Relaxed structures: Mo3Si5C8

Biaxial strain was applied to Mo3Si5C8 in the (0001) plane. Positive strain is tensile. Indices refer to the conventional cell of the ordered crystal (P3m1). The atoms and the rest of the lattice relaxed, so that the only stress is the imposed one.

Mo3Si5C8 (P3m1), relaxed in LDA (GPAW):
{"group": "P3m1", "cell": {"a": 3.068, "c": 21.569}, "sites": [["C", "1a", 0, 0, 0.2494], ["C", "1a", 0, 0, 0.5063], ["C", "1a", 0, 0, 0.7385], ["C", "1a", 0, 0, 0.9931], ["C", "1b", "1/3", "2/3", 0.1334], ["C", "1b", "1/3", "2/3", 0.6222], ["C", "1c", "2/3", "1/3", 0.3901], ["C", "1c", "2/3", "1/3", 0.877], ["Mo", "1a", 0, 0, 0.0896], ["Mo", "1a", 0, 0, 0.3458], ["Mo", "1a", 0, 0, 0.8347], ["Si", "1a", 0, 0, 0.5943], ["Si", "1b", "1/3", "2/3", 0.2226], ["Si", "1b", "1/3", "2/3", 0.7106], ["Si", "1c", "2/3", "1/3", 0.4777], ["Si", "1c", "2/3", "1/3", 0.9668]]}

Mo3Si5C8 (P3m1), -0.75% biaxial strain in the (0001) plane, relaxed in r2SCAN (VASP):
{"group": "P3m1", "cell": {"a": 3.079, "c": 21.814}, "sites": [["C", "1a", 0, 0, 0.249], ["C", "1a", 0, 0, 0.5065], ["C", "1a", 0, 0, 0.7373], ["C", "1a", 0, 0, 0.9922], ["C", "1b", "1/3", "2/3", 0.1341], ["C", "1b", "1/3", "2/3", 0.6218], ["C", "1c", "2/3", "1/3", 0.3912], ["C", "1c", "2/3", "1/3", 0.8772], ["Mo", "1a", 0, 0, 0.0899], ["Mo", "1a", 0, 0, 0.3465], ["Mo", "1a", 0, 0, 0.8344], ["Si", "1a", 0, 0, 0.5941], ["Si", "1b", "1/3", "2/3", 0.223], ["Si", "1b", "1/3", "2/3", 0.7098], ["Si", "1c", "2/3", "1/3", 0.4783], ["Si", "1c", "2/3", "1/3", 0.9667]]}

Mo3Si5C8 (P3m1), -0.75% biaxial strain in the (0001) plane, relaxed in LDA (GPAW):
{"group": "P3m1", "cell": {"a": 3.045, "c": 21.656}, "sites": [["C", "1a", 0, 0, 0.2495], ["C", "1a", 0, 0, 0.5066], ["C", "1a", 0, 0, 0.7384], ["C", "1a", 0, 0, 0.9932], ["C", "1b", "1/3", "2/3", 0.1338], ["C", "1b", "1/3", "2/3", 0.6223], ["C", "1c", "2/3", "1/3", 0.3906], ["C", "1c", "2/3", "1/3", 0.8772], ["Mo", "1a", 0, 0, 0.0893], ["Mo", "1a", 0, 0, 0.3455], ["Mo", "1a", 0, 0, 0.8342], ["Si", "1a", 0, 0, 0.5941], ["Si", "1b", "1/3", "2/3", 0.2226], ["Si", "1b", "1/3", "2/3", 0.7102], ["Si", "1c", "2/3", "1/3", 0.4778], ["Si", "1c", "2/3", "1/3", 0.9667]]}

Mo3Si5C8 (P3m1), +0.75% biaxial strain in the (0001) plane, relaxed in r2SCAN (VASP):
{"group": "P3m1", "cell": {"a": 3.125, "c": 21.654}, "sites": [["C", "1a", 0, 0, 0.2488], ["C", "1a", 0, 0, 0.5058], ["C", "1a", 0, 0, 0.7374], ["C", "1a", 0, 0, 0.9922], ["C", "1b", "1/3", "2/3", 0.1334], ["C", "1b", "1/3", "2/3", 0.6216], ["C", "1c", "2/3", "1/3", 0.3902], ["C", "1c", "2/3", "1/3", 0.8769], ["Mo", "1a", 0, 0, 0.0906], ["Mo", "1a", 0, 0, 0.347], ["Mo", "1a", 0, 0, 0.8353], ["Si", "1a", 0, 0, 0.5942], ["Si", "1b", "1/3", "2/3", 0.2231], ["Si", "1b", "1/3", "2/3", 0.7105], ["Si", "1c", "2/3", "1/3", 0.4778], ["Si", "1c", "2/3", "1/3", 0.967]]}

Mo3Si5C8 (P3m1), +0.75% biaxial strain in the (0001) plane, relaxed in LDA (GPAW):
{"group": "P3m1", "cell": {"a": 3.091, "c": 21.485}, "sites": [["C", "1a", 0, 0, 0.2493], ["C", "1a", 0, 0, 0.5059], ["C", "1a", 0, 0, 0.7385], ["C", "1a", 0, 0, 0.9931], ["C", "1b", "1/3", "2/3", 0.1331], ["C", "1b", "1/3", "2/3", 0.6221], ["C", "1c", "2/3", "1/3", 0.3895], ["C", "1c", "2/3", "1/3", 0.8768], ["Mo", "1a", 0, 0, 0.09], ["Mo", "1a", 0, 0, 0.3461], ["Mo", "1a", 0, 0, 0.8352], ["Si", "1a", 0, 0, 0.5944], ["Si", "1b", "1/3", "2/3", 0.2227], ["Si", "1b", "1/3", "2/3", 0.711], ["Si", "1c", "2/3", "1/3", 0.4775], ["Si", "1c", "2/3", "1/3", 0.967]]}

Mo3Si5C8 (P3m1), +1.5% biaxial strain in the (0001) plane, relaxed in r2SCAN (VASP):
{"group": "P3m1", "cell": {"a": 3.148, "c": 21.576}, "sites": [["C", "1a", 0, 0, 0.2487], ["C", "1a", 0, 0, 0.5055], ["C", "1a", 0, 0, 0.7376], ["C", "1a", 0, 0, 0.9923], ["C", "1b", "1/3", "2/3", 0.1331], ["C", "1b", "1/3", "2/3", 0.6215], ["C", "1c", "2/3", "1/3", 0.3896], ["C", "1c", "2/3", "1/3", 0.8768], ["Mo", "1a", 0, 0, 0.091], ["Mo", "1a", 0, 0, 0.3473], ["Mo", "1a", 0, 0, 0.8357], ["Si", "1a", 0, 0, 0.5943], ["Si", "1b", "1/3", "2/3", 0.2231], ["Si", "1b", "1/3", "2/3", 0.7107], ["Si", "1c", "2/3", "1/3", 0.4776], ["Si", "1c", "2/3", "1/3", 0.9671]]}

Mo3Si5C8 (P3m1), +1.5% biaxial strain in the (0001) plane, relaxed in LDA (GPAW):
{"group": "P3m1", "cell": {"a": 3.114, "c": 21.397}, "sites": [["C", "1a", 0, 0, 0.2492], ["C", "1a", 0, 0, 0.5055], ["C", "1a", 0, 0, 0.7386], ["C", "1a", 0, 0, 0.9931], ["C", "1b", "1/3", "2/3", 0.1327], ["C", "1b", "1/3", "2/3", 0.622], ["C", "1c", "2/3", "1/3", 0.389], ["C", "1c", "2/3", "1/3", 0.8767], ["Mo", "1a", 0, 0, 0.0904], ["Mo", "1a", 0, 0, 0.3463], ["Mo", "1a", 0, 0, 0.8356], ["Si", "1a", 0, 0, 0.5944], ["Si", "1b", "1/3", "2/3", 0.2227], ["Si", "1b", "1/3", "2/3", 0.7113], ["Si", "1c", "2/3", "1/3", 0.4773], ["Si", "1c", "2/3", "1/3", 0.9672]]}

Mo3Si5C8 (P3m1), +1.5% biaxial strain in the (0001) plane, other dimensions held, relaxed in r2SCAN (VASP):
{"group": "P3m1", "cell": {"a": 3.148, "c": 21.734}, "sites": [["C", "1a", 0, 0, 0.2489], ["C", "1a", 0, 0, 0.5056], ["C", "1a", 0, 0, 0.7376], ["C", "1a", 0, 0, 0.9924], ["C", "1b", "1/3", "2/3", 0.1332], ["C", "1b", "1/3", "2/3", 0.6215], ["C", "1c", "2/3", "1/3", 0.3898], ["C", "1c", "2/3", "1/3", 0.8767], ["Mo", "1a", 0, 0, 0.0909], ["Mo", "1a", 0, 0, 0.3472], ["Mo", "1a", 0, 0, 0.8356], ["Si", "1a", 0, 0, 0.5942], ["Si", "1b", "1/3", "2/3", 0.2231], ["Si", "1b", "1/3", "2/3", 0.7106], ["Si", "1c", "2/3", "1/3", 0.4776], ["Si", "1c", "2/3", "1/3", 0.9671]]}

Mo3Si5C8 (P3m1), +1.5% biaxial strain in the (0001) plane, other dimensions held, relaxed in LDA (GPAW):
{"group": "P3m1", "cell": {"a": 3.114, "c": 21.569}, "sites": [["C", "1a", 0, 0, 0.2493], ["C", "1a", 0, 0, 0.5057], ["C", "1a", 0, 0, 0.7387], ["C", "1a", 0, 0, 0.9932], ["C", "1b", "1/3", "2/3", 0.1328], ["C", "1b", "1/3", "2/3", 0.622], ["C", "1c", "2/3", "1/3", 0.3892], ["C", "1c", "2/3", "1/3", 0.8766], ["Mo", "1a", 0, 0, 0.0903], ["Mo", "1a", 0, 0, 0.3463], ["Mo", "1a", 0, 0, 0.8354], ["Si", "1a", 0, 0, 0.5943], ["Si", "1b", "1/3", "2/3", 0.2227], ["Si", "1b", "1/3", "2/3", 0.7111], ["Si", "1c", "2/3", "1/3", 0.4773], ["Si", "1c", "2/3", "1/3", 0.9671]]}
